Relaxed structures: W3S4Se2

The amount of Sb in a sheet of W3S4Se2 was varied, by putting it in place of one Se atom in cells of 36 and 18 atoms. In each cell the atoms and the in-plane lattice relaxed.

A sheet of W3S4Se2, relaxed in PBE (GPAW):
9
Lattice="5.5915 -0.0002 0 -2.7956 4.8425 0 0 0 16.2983" pbc="T T F"
Se 2.796 1.614 6.501
Se 0 3.228 6.501
S 0 0 6.672
W 1.846 0 8.224
W -0.923 1.598 8.224
W 1.873 3.244 8.224
S 0 0 9.799
S 2.796 1.614 9.763
S 0 3.228 9.763

Sb substituting for Se in a sheet of W3S4Se2, 12.5% Sb, relaxed in PBE (GPAW):
36
Lattice="-5.5921 9.6866 0 -5.5928 -9.6862 0 0 0 16.2983" pbc="T T F"
Sb -5.593 -6.457 6.155
Se -5.591 -3.231 6.507
Se -8.391 -1.612 6.512
Se -2.797 -1.617 6.512
Se -8.392 1.615 6.507
Se -2.794 1.617 6.507
Se -5.589 3.229 6.512
Se -5.592 6.458 6.508
S -8.384 -4.844 6.683
S -2.8 -4.847 6.683
S -5.592 0 6.679
S -0.002 0.005 6.683
W -6.511 -8.074 8.235
W -3.733 -6.445 8.235
W -6.533 -4.853 8.235
W -3.723 -3.25 8.234
W -6.515 -1.598 8.234
W -9.341 0.007 8.234
W -3.747 0.001 8.234
W -6.515 1.598 8.234
W -3.713 3.244 8.234
W -6.54 4.847 8.235
W -3.723 6.442 8.235
W -6.514 8.085 8.235
S -5.593 -6.457 9.768
S -8.387 -4.84 9.81
S -5.593 -3.226 9.775
S -8.391 -1.611 9.77
S -2.797 -1.617 9.77
S -5.592 0 9.81
S -0.004 0.001 9.81
S -8.386 1.614 9.775
S -2.798 1.613 9.775
S -5.589 3.23 9.77
S -8.387 4.84 9.81
S -5.592 6.458 9.777

Sb substituting for Se in a sheet of W3S4Se2, 25% Sb, relaxed in PBE (GPAW):
18
Lattice="5.5825 0.0002 0 0.001 9.6878 0 0 0 16.2983" pbc="T T F"
Sb 5.581 3.232 6.149
Se 2.793 1.619 6.511
Se 0.003 6.453 6.515
Se 2.788 8.073 6.524
S 0 0.005 6.692
S 2.794 4.837 6.694
W 1.84 0.006 8.248
W 4.67 1.614 8.245
W 1.865 3.241 8.246
W 4.646 4.834 8.247
W 1.865 6.439 8.247
W 4.662 8.087 8.246
S 5.577 0.001 9.821
S 2.791 1.614 9.787
S 0.004 3.23 9.778
S 2.793 4.842 9.822
S 5.582 6.46 9.789
S 2.787 8.073 9.779
